Crystal record: IrCuAl (F-43m)

This crystal was modelled from RuCuAl (I-4m2; itself made from Al2Cu by substitution) by replacing Ru by Ir.

PBEsol: plane-wave DFT (Quantum ESPRESSO), gave the structure
PET-OMat-S: machine-learned potential, relaxed for itself
LDA: plane-wave DFT (GPAW), relaxed for itself

Computing times, on virtual CPUs of a shared server
Method | k-points | One run
PBEsol (Quantum ESPRESSO) | 12×12×12 | 98 s on 1 CPU
LDA (GPAW) | 12×12×12 | not given
PET-OMat-S | n/a | under 1 s on 1 CPU
One run is the wall time to compute the 3-atom cell from scratch, at fixed geometry with those k-points, plus any analysis of its bands, orbitals and charges, which differs between methods.

A machine-learned potential finds that this structure, once disturbed, distorts and gains at least 505 meV per atom. The density of states is a broadened average over interpolated bands, and can be 20% or more from the value at the Fermi level itself. The Fermi velocity is from interpolated bands, which at times puts it 10 to 20% too low.

The crystal is cubic (F-43m). Its primitive cell in JSON:
{"lattice_angstrom": [[-1.9912, 1.9912, 2.816], [1.9912, -1.9912, 2.816], [1.9912, 1.9912, -2.816]], "species": ["Al", "Cu", "Ir"], "fractional": [[0.25, 0.75, 0.5], [0.5, 0.5, 0.0], [0.75, 0.25, 0.5]]}

Formation energy (eV/atom): PBEsol gives 0.055, PET-OMat-S gives 0.004, LDA gives 0.046
Volume per atom (Å³): PBEsol gives 14.89, PET-OMat-S gives 15.33, LDA gives 14.53
Bulk modulus (GPa): PET-OMat-S gives 159
Density of states at E_F (states/eV per atom): PBEsol gives 0.45, LDA gives 0.43
Highest phonon at Γ (cm⁻¹): PET-OMat-S gives 270
Mean Fermi velocity (10⁵ m/s): PBEsol gives 5.0, LDA gives 5.1

It has no band gap in PBEsol.

At 0 K, local-orbital LDA in the program SIESTA finds no imaginary vibration at the zone centre, though PET-OMat-S finds it unstable, with imaginary vibration in a supercell of 24 atoms (down to 39i cm⁻¹). In PBEsol it is unstable against its elements.